Monoclinic Nb4VCrC2N4 from first principles

Nb4VCrC2N4 was built from Nb2VCN2 (Amm2; itself made from NbN by substitution) by replacing 50% of the V by Cr in an ordered pattern.

The geometry is from r2SCAN (500 eV cutoff) under symmetry constraints. Values from the hybrid HSE06 and PBEsol follow a separate relaxation.

Computing times, on virtual CPUs of a shared AMD EPYC server
Method | k-points | One run
r2SCAN | 8×8×4 | 91 s on 1 CPU
PBEsol | 8×8×4 | 56 s on 1 CPU
r2SCAN (second run) | 8×8×4 | 66 s on 1 CPU
HSE06 | 8×8×4 | 2.4 min on 4 CPUs
HISS | 8×8×4 | 2.7 min on 4 CPUs
One run is the wall time to compute the 12-atom cell from scratch, at fixed geometry with those k-points, plus any analysis of its bands, orbitals and charges, which differs between methods.

The properties listed below are for a state with no moment on Cr. The formation energy's elemental references include diamond-cubic C. HSE06 tends to make a metal's bands too wide and its moments too large, so a GGA is often nearer to measurement. The density of states is a broadened average over interpolated bands, and can be 20% or more from the value at the Fermi level itself.

The crystal is monoclinic (Cm). Its primitive cell in fractional coordinates:
a, b, c = 4.043, 4.043, 7.666 Å; α, β, γ = 97.92°, 97.92°, 87.42°
C 0.8896 0.8888 0.557
C 0.3888 0.3896 0.557
N 0.0525 0.0525 0.2096
N 0.5525 0.5525 0.2096
N 0.2261 0.2251 0.9025
N 0.7251 0.7261 0.9025
Cr 0.527 0.027 0.1078
V 0.0279 0.5279 0.1117
Nb 0.8591 0.3591 0.4352
Nb 0.3585 0.8585 0.4356
Nb 0.6948 0.1948 0.7858
Nb 0.198 0.698 0.7858

Property | r2SCAN | HSE06 | PBEsol
Formation energy (eV/atom) | −0.794 | −0.680 | −0.817
Volume per atom (Å³) | 10.24 | 10.04 | 10.04
Bulk modulus (GPa) | n/a | n/a | 322
Density of states within 0.4 eV of E_F (states/eV per atom) | 0.37 | 0.26 | 0.39
Shear modulus (GPa) | n/a | n/a | 192
Debye temperature from elasticity (K) | n/a | n/a | 769

It has no band gap in r2SCAN. It has none in HSE06 or HISS either.

At 0 K, r2SCAN finds no imaginary vibration at the zone centre. Its r2SCAN energy of mixing from Nb2VCN2 and Nb2CrCN2 in the Amm2 structure is −9 meV/atom.